Relaxed structures: InPd2SnBi

In InPd2SnBi, a fraction x of the Sn atoms was replaced by Sb. Every composition used one cell of 10 atoms with 2 of these sites, and the atoms and the lattice relaxed.

InPd2SnBi (C2/m), relaxed in SOGGA (VASP):
{"group": "C2/m", "cell": {"a": 13.443, "b": 4.327, "c": 9.772, "beta": 129.97}, "sites": [["Bi", "4i", 0.0417, 0.5, 0.6924], ["In", "4i", 0.1343, 0, 0.0653], ["Pd", "4i", 0.08, 0, 0.2896], ["Pd", "4i", 0.2116, 0, 0.8716], ["Sn", "4i", 0.234, 0.5, 0.3549]]}

InPd2SnBi (C2/m), relaxed in optB88-vdW (SIESTA):
{"group": "C2/m", "cell": {"a": 13.892, "b": 4.417, "c": 10.045, "beta": 129.37}, "sites": [["Bi", "4i", 0.0424, 0.5, 0.6902], ["In", "4i", 0.1316, 0, 0.0589], ["Pd", "4i", 0.0822, 0, 0.2906], ["Pd", "4i", 0.2145, 0, 0.8726], ["Sn", "4i", 0.2344, 0.5, 0.3556]]}

In2Pd4SnSbBi2 (Cm), relaxed in PBEsol (our DFT code):
{"group": "Cm", "cell": {"a": 13.474, "b": 4.334, "c": 9.89, "beta": 129.95}, "sites": [["Bi", "2a", 0.0412, 0.5, 0.6918], ["Bi", "2a", 0.462, 0, 0.3125], ["In", "2a", 0.1313, 0, 0.0586], ["In", "2a", 0.3661, 0.5, 0.9369], ["Pd", "2a", 0.085, 0, 0.2916], ["Pd", "2a", 0.2116, 0, 0.8723], ["Pd", "2a", 0.2898, 0.5, 0.1302], ["Pd", "2a", 0.4156, 0.5, 0.7068], ["Sb", "2a", 0.234, 0.5, 0.3519], ["Sn", "2a", 0.2635, 0, 0.6476]]}

In2Pd4SnSbBi2 (Cm), relaxed in SOGGA (VASP):
{"group": "Cm", "cell": {"a": 13.404, "b": 4.325, "c": 9.862, "beta": 130.22}, "sites": [["Bi", "2a", 0.0409, 0.5, 0.6919], ["Bi", "2a", 0.4621, 0, 0.3125], ["In", "2a", 0.1318, 0, 0.06], ["In", "2a", 0.3654, 0.5, 0.9352], ["Pd", "2a", 0.0844, 0, 0.2911], ["Pd", "2a", 0.2117, 0, 0.8733], ["Pd", "2a", 0.2898, 0.5, 0.1296], ["Pd", "2a", 0.4161, 0.5, 0.7068], ["Sb", "2a", 0.2343, 0.5, 0.3518], ["Sn", "2a", 0.2634, 0, 0.6479]]}

In2Pd4SnSbBi2 (Cm), relaxed in HSE06 (our DFT code):
{"group": "Cm", "cell": {"a": 13.52, "b": 4.398, "c": 9.851, "beta": 129.69}, "sites": [["Bi", "2a", 0.0424, 0.5, 0.6936], ["Bi", "2a", 0.4611, 0, 0.3107], ["In", "2a", 0.1321, 0, 0.0589], ["In", "2a", 0.3645, 0.5, 0.936], ["Pd", "2a", 0.0838, 0, 0.293], ["Pd", "2a", 0.2099, 0, 0.8675], ["Pd", "2a", 0.291, 0.5, 0.1347], ["Pd", "2a", 0.4172, 0.5, 0.7057], ["Sb", "2a", 0.2292, 0.5, 0.3507], ["Sn", "2a", 0.2689, 0, 0.6494]]}

In2Pd4SnSbBi2 (Cm), relaxed in optB88-vdW (SIESTA):
{"group": "Cm", "cell": {"a": 13.861, "b": 4.413, "c": 10.177, "beta": 130.0}, "sites": [["Bi", "2a", 0.0408, 0.5, 0.6891], ["Bi", "2a", 0.4629, 0, 0.3147], ["In", "2a", 0.1303, 0, 0.0562], ["In", "2a", 0.3678, 0.5, 0.9404], ["Pd", "2a", 0.0857, 0, 0.2918], ["Pd", "2a", 0.2137, 0, 0.8746], ["Pd", "2a", 0.2874, 0.5, 0.1269], ["Pd", "2a", 0.4146, 0.5, 0.7078], ["Sb", "2a", 0.2349, 0.5, 0.3516], ["Sn", "2a", 0.2619, 0, 0.6469]]}

InPd2SbBi (C2/m), relaxed in PBEsol (our DFT code):
{"group": "C2/m", "cell": {"a": 13.458, "b": 4.331, "c": 9.966, "beta": 130.15}, "sites": [["Bi", "4i", 0.0382, 0.5, 0.6879], ["In", "4i", 0.1319, 0, 0.0584], ["Pd", "4i", 0.0873, 0, 0.293], ["Pd", "4i", 0.2098, 0, 0.8703], ["Sb", "4i", 0.2367, 0.5, 0.3501]]}

InPd2SbBi (C2/m), relaxed in SOGGA (VASP):
{"group": "C2/m", "cell": {"a": 13.388, "b": 4.316, "c": 9.941, "beta": 130.37}, "sites": [["Bi", "4i", 0.0379, 0.5, 0.6877], ["In", "4i", 0.1322, 0, 0.0596], ["Pd", "4i", 0.0871, 0, 0.293], ["Pd", "4i", 0.2098, 0, 0.871], ["Sb", "4i", 0.2374, 0.5, 0.3504]]}

InPd2SbBi (C2/m), relaxed in HSE06 (our DFT code):
{"group": "C2/m", "cell": {"a": 13.549, "b": 4.399, "c": 9.936, "beta": 130.32}, "sites": [["Bi", "4i", 0.0381, 0.5, 0.689], ["In", "4i", 0.1343, 0, 0.0608], ["Pd", "4i", 0.086, 0, 0.2935], ["Pd", "4i", 0.2073, 0, 0.8657], ["Sb", "4i", 0.2312, 0.5, 0.3463]]}

InPd2SbBi (C2/m), relaxed in optB88-vdW (SIESTA):
{"group": "C2/m", "cell": {"a": 13.831, "b": 4.418, "c": 10.254, "beta": 130.37}, "sites": [["Bi", "4i", 0.0372, 0.5, 0.686], ["In", "4i", 0.1308, 0, 0.0566], ["Pd", "4i", 0.0877, 0, 0.2927], ["Pd", "4i", 0.2121, 0, 0.8741], ["Sb", "4i", 0.2377, 0.5, 0.3496]]}
